Relaxed structures: FeAl2B6

The amount of Ge in FeAl2B6 was varied, by putting it in place of one Al atom in cells of 72, 36 and 18 atoms. In each cell the atoms and the lattice relaxed.

Ge substituting for Al in FeAl2B6 (R-3m), 6.25% Ge, spin-polarized, relaxed in PBE:
{"group": "R3m", "cell": {"a": 10.337, "c": 19.31}, "sites": [["Al", "3a", 0, 0, 0.0834], ["Al", "3a", 0, 0, 0.5857], ["Al", "3a", 0, 0, 0.9157], ["Al", "9b", 0.0007, 0.5004, 0.0843], ["Al", "9b", 0.0017, 0.5008, 0.9159], ["Al", "9b", 0.002, 0.501, 0.5833], ["Al", "9b", 0.1673, 0.3347, 0.749], ["B", "18c", 0.0005, 0.3338, 0.1668], ["B", "18c", 0.0006, 0.1666, 0.1662], ["B", "18c", 0.0006, 0.1689, 0.504], ["B", "18c", 0.0007, 0.1668, 0.6671], ["B", "18c", 0.0011, 0.3345, 0.6663], ["B", "18c", 0.1662, 0.499, 0.9974], ["B", "18c", 0.1664, 0.4996, 0.666], ["B", "18c", 0.1667, 0.0007, 0.833], ["Fe", "3a", 0, 0, 0.2496], ["Fe", "3a", 0, 0, 0.7505], ["Fe", "9b", 0.01, 0.505, 0.7494], ["Fe", "9b", 0.1688, 0.3375, 0.584], ["Ge", "3a", 0, 0, 0.417]]}

Ge substituting for Al in FeAl2B6 (R-3m), 12.5% Ge, spin-polarized, relaxed in PBE:
{"group": "R3m", "cell": {"a": 10.358, "c": 9.698}, "sites": [["Al", "3a", 0, 0, 0.1697], ["Al", "9b", 0.1668, 0.3337, 0.1648], ["Al", "9b", 0.1681, 0.3362, 0.5002], ["B", "18c", 0.0001, 0.3325, 0.9995], ["B", "18c", 0.0006, 0.1677, 0.6604], ["B", "18c", 0.1652, 0.4982, 0.6734], ["B", "18c", 0.1667, 0.0007, 0.3331], ["Fe", "3a", 0, 0, 0.4999], ["Fe", "9b", 0.1692, 0.3385, 0.8346], ["Ge", "3a", 0, 0, 0.8334]]}

Ge substituting for Al in FeAl2B6 (R-3m), 25% Ge, spin-polarized, relaxed in PBE:
{"group": "R3m", "cell": {"a": 5.198, "c": 19.558}, "sites": [["Al", "3a", 0, 0, 0.0841], ["Al", "3a", 0, 0, 0.4169], ["Al", "3a", 0, 0, 0.9158], ["B", "18c", 0.0012, 0.3374, 0.4965], ["B", "18c", 0.0013, 0.3345, 0.0035], ["Fe", "3a", 0, 0, 0.2517], ["Fe", "3a", 0, 0, 0.748], ["Ge", "3a", 0, 0, 0.5838]]}
